Relaxed structures: Y2Ni3TiGe4

In Y2Ni3TiGe4, one Ge atom in 12 (site 1 of 3) was replaced by Si or Ga. All runs used one cell of 30 atoms, in which the atoms and the lattice relaxed.

Y2Ni3TiGe4 (C222), relaxed in r2SCAN:
{"group": "C222", "cell": {"a": 5.675, "b": 5.68, "c": 10.31}, "sites": [["Ge", "2c", 0, 0.5, 0.5], ["Ge", "2d", 0, 0, 0.5], ["Ge", "4k", 0.25, 0.25, 0.1497], ["Ni", "2b", 0, 0.5, 0], ["Ni", "4k", 0.25, 0.25, 0.3791], ["Ti", "2a", 0, 0, 0], ["Y", "4k", 0.25, 0.25, 0.7356]]}

Y2Ni3TiGe4 (C222), relaxed in PBEsol:
{"group": "C222", "cell": {"a": 5.637, "b": 5.64, "c": 10.248}, "sites": [["Ge", "2c", 0, 0.5, 0.5], ["Ge", "2d", 0, 0, 0.5], ["Ge", "4k", 0.25, 0.25, 0.1496], ["Ni", "2b", 0, 0.5, 0], ["Ni", "4k", 0.25, 0.25, 0.378], ["Ti", "2a", 0, 0, 0], ["Y", "4k", 0.25, 0.25, 0.7365]]}

Y2Ni3TiGe4 (C222), relaxed in r2SCAN+rVV10+SOC:
{"group": "C222", "cell": {"a": 5.654, "b": 5.661, "c": 10.282}, "sites": [["Ge", "2c", 0, 0.5, 0.5], ["Ge", "2d", 0, 0, 0.5], ["Ge", "4k", 0.25, 0.25, 0.1499], ["Ni", "2b", 0, 0.5, 0], ["Ni", "4k", 0.25, 0.25, 0.379], ["Ti", "2a", 0, 0, 0], ["Y", "4k", 0.25, 0.25, 0.7357]]}

Y2Ni3TiGe4 (C222), relaxed in HISS:
{"group": "C222", "cell": {"a": 5.625, "b": 5.634, "c": 10.313}, "sites": [["Ge", "2c", 0, 0.5, 0.5], ["Ge", "2d", 0, 0, 0.5], ["Ge", "4k", 0.25, 0.25, 0.1487], ["Ni", "2b", 0, 0.5, 0], ["Ni", "4k", 0.25, 0.25, 0.3791], ["Ti", "2a", 0, 0, 0], ["Y", "4k", 0.25, 0.25, 0.7368]]}

Y2Ni3TiGe4 (C222), relaxed in HSE06:
{"group": "C222", "cell": {"a": 5.656, "b": 5.666, "c": 10.326}, "sites": [["Ge", "2c", 0, 0.5, 0.5], ["Ge", "2d", 0, 0, 0.5], ["Ge", "4k", 0.25, 0.25, 0.149], ["Ni", "2b", 0, 0.5, 0], ["Ni", "4k", 0.25, 0.25, 0.3792], ["Ti", "2a", 0, 0, 0], ["Y", "4k", 0.25, 0.25, 0.7368]]}

Si substituting for Ge (site 1 of 3) in Y2Ni3TiGe4 (C222), 1 in 12, relaxed in r2SCAN:
{"group": "C222", "cell": {"a": 5.668, "b": 16.989, "c": 10.291}, "sites": [["Ge", "2d", 0, 0, 0.5], ["Ge", "4h", 0, 0.1654, 0.5], ["Ge", "4h", 0, 0.3348, 0.5], ["Ge", "4k", 0.25, 0.25, 0.1507], ["Ge", "8l", 0.2497, 0.4167, 0.8499], ["Ni", "2b", 0, 0.5, 0], ["Ni", "4g", 0, 0.1667, 0], ["Ni", "4k", 0.25, 0.25, 0.3809], ["Ni", "8l", 0.2444, 0.4191, 0.6194], ["Si", "2c", 0, 0.5, 0.5], ["Ti", "2a", 0, 0, 0], ["Ti", "4g", 0, 0.3331, 0], ["Y", "4k", 0.25, 0.25, 0.7341], ["Y", "8l", 0.2496, 0.4169, 0.2649]]}

Si substituting for Ge (site 1 of 3) in Y2Ni3TiGe4 (C222), 1 in 12, relaxed in PBEsol:
{"group": "C222", "cell": {"a": 5.628, "b": 16.874, "c": 10.232}, "sites": [["Ge", "2d", 0, 0, 0.5], ["Ge", "4h", 0, 0.1655, 0.5], ["Ge", "4h", 0, 0.3346, 0.5], ["Ge", "4k", 0.25, 0.25, 0.1506], ["Ge", "8l", 0.2497, 0.4167, 0.8499], ["Ni", "2b", 0, 0.5, 0], ["Ni", "4g", 0, 0.1667, 0], ["Ni", "4k", 0.25, 0.25, 0.3797], ["Ni", "8l", 0.2445, 0.419, 0.6204], ["Si", "2c", 0, 0.5, 0.5], ["Ti", "2a", 0, 0, 0], ["Ti", "4g", 0, 0.3331, 0], ["Y", "4k", 0.25, 0.25, 0.7352], ["Y", "8l", 0.2498, 0.4169, 0.264]]}

Si substituting for Ge (site 1 of 3) in Y2Ni3TiGe4 (C222), 1 in 12, relaxed in HISS:
{"group": "C222", "cell": {"a": 5.625, "b": 16.846, "c": 10.292}, "sites": [["Ge", "2d", 0, 0, 0.5], ["Ge", "4h", 0, 0.1654, 0.5], ["Ge", "4h", 0, 0.3347, 0.5], ["Ge", "4k", 0.25, 0.25, 0.1498], ["Ge", "8l", 0.2496, 0.4167, 0.8508], ["Ni", "2b", 0, 0.5, 0], ["Ni", "4g", 0, 0.1667, 0], ["Ni", "4k", 0.25, 0.25, 0.3811], ["Ni", "8l", 0.2441, 0.4191, 0.6194], ["Si", "2c", 0, 0.5, 0.5], ["Ti", "2a", 0, 0, 0], ["Ti", "4g", 0, 0.3331, 0], ["Y", "4k", 0.25, 0.25, 0.7352], ["Y", "8l", 0.2499, 0.4169, 0.2638]]}

Si substituting for Ge (site 1 of 3) in Y2Ni3TiGe4 (C222), 1 in 12, relaxed in HSE06:
{"group": "C222", "cell": {"a": 5.655, "b": 16.937, "c": 10.307}, "sites": [["Ge", "2d", 0, 0, 0.5], ["Ge", "4h", 0, 0.1654, 0.5], ["Ge", "4h", 0, 0.3346, 0.5], ["Ge", "4k", 0.25, 0.25, 0.15], ["Ge", "8l", 0.2497, 0.4167, 0.8504], ["Ni", "2b", 0, 0.5, 0], ["Ni", "4g", 0, 0.1667, 0], ["Ni", "4k", 0.25, 0.25, 0.3809], ["Ni", "8l", 0.244, 0.4191, 0.6192], ["Si", "2c", 0, 0.5, 0.5], ["Ti", "2a", 0, 0, 0], ["Ti", "4g", 0, 0.3332, 0], ["Y", "4k", 0.25, 0.25, 0.7353], ["Y", "8l", 0.2498, 0.4169, 0.2639]]}

Ga substituting for Ge (site 1 of 3) in Y2Ni3TiGe4 (C222), 1 in 12, relaxed in r2SCAN:
{"group": "C222", "cell": {"a": 5.662, "b": 16.981, "c": 10.366}, "sites": [["Ga", "2c", 0, 0.5, 0.5], ["Ge", "2d", 0, 0, 0.5], ["Ge", "4h", 0, 0.1667, 0.5], ["Ge", "4h", 0, 0.3357, 0.5], ["Ge", "4k", 0.25, 0.25, 0.1511], ["Ge", "8l", 0.2497, 0.4165, 0.8509], ["Ni", "2b", 0, 0.5, 0], ["Ni", "4g", 0, 0.1671, 0], ["Ni", "4k", 0.25, 0.25, 0.38], ["Ni", "8l", 0.2456, 0.084, 0.624], ["Ti", "2a", 0, 0, 0], ["Ti", "4g", 0, 0.3326, 0], ["Y", "4k", 0.25, 0.25, 0.7347], ["Y", "8l", 0.2492, 0.4168, 0.2635]]}

Ga substituting for Ge (site 1 of 3) in Y2Ni3TiGe4 (C222), 1 in 12, relaxed in PBEsol:
{"group": "C222", "cell": {"a": 5.622, "b": 16.865, "c": 10.305}, "sites": [["Ga", "2c", 0, 0.5, 0.5], ["Ge", "2d", 0, 0, 0.5], ["Ge", "4h", 0, 0.1668, 0.5], ["Ge", "4h", 0, 0.3355, 0.5], ["Ge", "4k", 0.25, 0.25, 0.151], ["Ge", "8l", 0.2495, 0.4166, 0.8509], ["Ni", "2b", 0, 0.5, 0], ["Ni", "4g", 0, 0.167, 0], ["Ni", "4k", 0.25, 0.25, 0.3788], ["Ni", "8l", 0.2457, 0.084, 0.6248], ["Ti", "2a", 0, 0, 0], ["Ti", "4g", 0, 0.3326, 0], ["Y", "4k", 0.25, 0.25, 0.7357], ["Y", "8l", 0.2495, 0.4168, 0.2627]]}

Ga substituting for Ge (site 1 of 3) in Y2Ni3TiGe4 (C222), 1 in 12, relaxed in r2SCAN+rVV10+SOC:
{"group": "C222", "cell": {"a": 5.64, "b": 16.921, "c": 10.341}, "sites": [["Ga", "2c", 0, 0.5, 0.5], ["Ge", "2d", 0, 0, 0.5], ["Ge", "4h", 0, 0.1667, 0.5], ["Ge", "4h", 0, 0.3357, 0.5], ["Ge", "4k", 0.25, 0.25, 0.1513], ["Ge", "8l", 0.2497, 0.4165, 0.8507], ["Ni", "2b", 0, 0.5, 0], ["Ni", "4g", 0, 0.1671, 0], ["Ni", "4k", 0.25, 0.25, 0.3797], ["Ni", "8l", 0.2456, 0.0839, 0.6242], ["Ti", "2a", 0, 0, 0], ["Ti", "4g", 0, 0.3325, 0], ["Y", "4k", 0.25, 0.25, 0.7347], ["Y", "8l", 0.2492, 0.4168, 0.2636]]}

Ga substituting for Ge (site 1 of 3) in Y2Ni3TiGe4 (C222), 1 in 12, relaxed in HISS:
{"group": "C222", "cell": {"a": 5.613, "b": 16.851, "c": 10.375}, "sites": [["Ga", "2c", 0, 0.5, 0.5], ["Ge", "2d", 0, 0, 0.5], ["Ge", "4h", 0, 0.1669, 0.5], ["Ge", "4h", 0, 0.3354, 0.5], ["Ge", "4k", 0.25, 0.25, 0.1496], ["Ge", "8l", 0.2494, 0.4167, 0.8519], ["Ni", "2b", 0, 0.5, 0], ["Ni", "4g", 0, 0.167, 0], ["Ni", "4k", 0.25, 0.25, 0.3793], ["Ni", "8l", 0.245, 0.0843, 0.6244], ["Ti", "2a", 0, 0, 0], ["Ti", "4g", 0, 0.3327, 0], ["Y", "4k", 0.25, 0.25, 0.7362], ["Y", "8l", 0.2497, 0.4167, 0.2621]]}

Ga substituting for Ge (site 1 of 3) in Y2Ni3TiGe4 (C222), 1 in 12, relaxed in HSE06:
{"group": "C222", "cell": {"a": 5.644, "b": 16.94, "c": 10.39}, "sites": [["Ga", "2c", 0, 0.5, 0.5], ["Ge", "2d", 0, 0, 0.5], ["Ge", "4h", 0, 0.1668, 0.5], ["Ge", "4h", 0, 0.3355, 0.5], ["Ge", "4k", 0.25, 0.25, 0.1501], ["Ge", "8l", 0.2494, 0.4167, 0.8516], ["Ni", "2b", 0, 0.5, 0], ["Ni", "4g", 0, 0.1671, 0], ["Ni", "4k", 0.25, 0.25, 0.3795], ["Ni", "8l", 0.245, 0.0843, 0.6243], ["Ti", "2a", 0, 0, 0], ["Ti", "4g", 0, 0.3327, 0], ["Y", "4k", 0.25, 0.25, 0.736], ["Y", "8l", 0.2496, 0.4167, 0.2621]]}
